Computed properties of Ti3Zn6Si2Ge (C2/m)

Ti3Zn6Si2Ge was modelled from TiZn2Si (P4/mmm) by replacing 33.3% of the Si by Ge in an ordered pattern.

Method
r2SCAN: meta-GGA DFT, gave the structure
HSE06: hybrid DFT, relaxed for itself
PBEsol: plane-wave DFT, relaxed for itself

Computing times, on virtual CPUs of a shared AMD EPYC server
Method | k-points | One run
r2SCAN | 7×7×5 | 1.7 min on 1 CPU
PBEsol | 7×7×5 | 63 s on 1 CPU
r2SCAN+D3(BJ)-ATM | 7×7×5 | 74 s on 1 CPU
HSE06 | 7×7×5 | 89 s on 8 CPUs
HSE12+SOC | 7×7×5 | 10 min on 16 CPUs
One run is the wall time to compute the 12-atom cell from scratch, at fixed geometry with those k-points, plus any analysis of its bands, orbitals and charges, which differs between methods.

HSE06 tends to make a metal's bands too wide and its moments too large, so a GGA is often nearer to measurement. The density of states is a broadened average over interpolated bands, and can be 20% or more from the value at the Fermi level itself.

Structure
The crystal is monoclinic (C2/m). Its primitive cell in extended XYZ format, in Å:
12
Lattice="3.7758 -3.7758 0 0.0049 3.7807 3.9874 -3.7808 -3.7808 3.9829" pbc="T T T"
Ge 1.889 -1.886 3.986
Si -1.885 -1.885 3.976
Si 1.884 -1.892 0.009
Ti -3.771 -3.771 3.98
Ti 0.002 0.002 3.986
Ti -0.012 -3.787 3.987
Zn -0.001 -1.889 1.992
Zn -0.016 -1.889 5.994
Zn -3.761 -1.889 5.961
Zn 1.887 -3.777 1.992
Zn -1.889 -0.016 5.994
Zn -1.889 -3.761 5.961

Stability
At 0 K, r2SCAN finds no imaginary vibration at the zone centre.

Properties
Property | Method and value
Formation energy (eV/atom) | r2SCAN gives −0.323, HSE06 gives −0.309, PBEsol gives −0.362
Volume per atom (Å³) | r2SCAN gives 14.23, HSE06 gives 14.42, PBEsol gives 13.99
Bulk modulus (GPa) | PBEsol gives 127
Density of states within 0.4 eV of E_F (states/eV per atom) | r2SCAN gives 0.32, HSE06 gives 0.25, PBEsol gives 0.35
Shear modulus (GPa) | PBEsol gives 81
Debye temperature from elasticity (K) | PBEsol gives 480

It has no band gap in r2SCAN, and the states at the Fermi level are mainly Ti d. It has none in HSE06 or HSE12+SOC either. The machine-learned potential PET-MAD-S 1.6 disagrees on the shear modulus, giving 57 GPa.